Cubic AuInV4Se8 from first principles

This crystal was derived from AuInCr4S8 (F-43m; itself made from CdCr2S4 by substitution) by replacing S by Se, then replacing Cr by V.

Structure relaxed by PBEsol in a DFT program. Also run on that structure: r2SCAN. Relaxed separately: the machine-learned potential MACE-MPA-0.

Computing times, on virtual CPUs of a shared Intel Xeon (Granite Rapids) server
Method | k-points | One run
PBEsol | 5×5×5 | 3 min on 2 CPUs
r2SCAN | 5×5×5 | 3.9 min on 2 CPUs
MACE-MPA-0 | n/a | under 1 s on 1 CPU
One run is the wall time to compute the 14-atom cell from scratch, at fixed geometry with those k-points, plus any analysis of its bands, orbitals and charges, which differs between methods.

Bulk AuInV4Se8 was computed with parallel spins. At its relaxed geometry under PBEsol, the lower of two antiparallel starts ends about 25 meV per magnetic atom higher, and no other order was tried.

Method | Formation energy (eV/atom) | Spin moment per atom (μB) | Volume per atom (Å³) | Bulk modulus (GPa)
PBEsol | −0.538 | 0.56 | 21.56 | n/a
MACE-MPA-0 | −0.582 | n/a | 22.65 | 66
r2SCAN | n/a | 0.57 | n/a | n/a

It has no band gap in PBEsol, and the states at the Fermi level are mainly V d.

At 0 K, MACE-MPA-0 finds no imaginary vibration at the zone centre.

The crystal is cubic (F-43m). Its primitive cell in POSCAR format:
AuInV4Se8
1.0
0 5.3245 5.3245
5.3245 0 5.3245
5.3245 5.3245 0
Se V In Au
8 4 1 1
Direct
0.6417 0.075 0.6417
0.1165 0.1165 0.6506
0.1165 0.1165 0.1165
0.6506 0.1165 0.1165
0.6417 0.6417 0.6417
0.075 0.6417 0.6417
0.1165 0.6506 0.1165
0.6417 0.6417 0.075
0.8854 0.8854 0.8854
0.3437 0.8854 0.8854
0.8854 0.8854 0.3437
0.8854 0.3437 0.8854
0.5 0.5 0.5
0.25 0.25 0.25